Relaxed structures: NbSi2

In NbSi2, one Nb atom in 9 was replaced by Zr, Mo or Re. All runs used one cell of 27 atoms, in which the atoms and the lattice relaxed.

Zr substituting for Nb in NbSi2 (I4/mmm), 1 in 9, relaxed in PBEsol (VASP):
{"group": "I4/mmm", "cell": {"a": 9.792, "c": 8.261}, "sites": [["Nb", "8h", 0.166, 0.166, 0.5], ["Nb", "8i", 0, 0.3325, 0], ["Si", "4e", 0, 0, 0.3367], ["Si", "16m", 0.1702, 0.1702, 0.1721], ["Si", "16n", 0, 0.3339, 0.3319], ["Zr", "2a", 0, 0, 0]]}

Mo substituting for Nb in NbSi2 (I4/mmm), 1 in 9, relaxed in PBEsol (VASP):
{"group": "I4/mmm", "cell": {"a": 9.745, "c": 8.15}, "sites": [["Mo", "2a", 0, 0, 0], ["Nb", "8h", 0.1671, 0.1671, 0.5], ["Nb", "8i", 0, 0.3335, 0], ["Si", "4e", 0, 0, 0.3309], ["Si", "16m", 0.1645, 0.1645, 0.1671], ["Si", "16n", 0, 0.3336, 0.3315]]}

Re substituting for Nb in NbSi2 (I4/mmm), 1 in 9, relaxed in PBEsol (VASP):
{"group": "I4/mmm", "cell": {"a": 9.741, "c": 8.111}, "sites": [["Nb", "8h", 0.1671, 0.1671, 0.5], ["Nb", "8i", 0, 0.3327, 0], ["Re", "2a", 0, 0, 0], ["Si", "4e", 0, 0, 0.3321], ["Si", "16m", 0.1644, 0.1644, 0.1669], ["Si", "16n", 0, 0.3341, 0.3317]]}
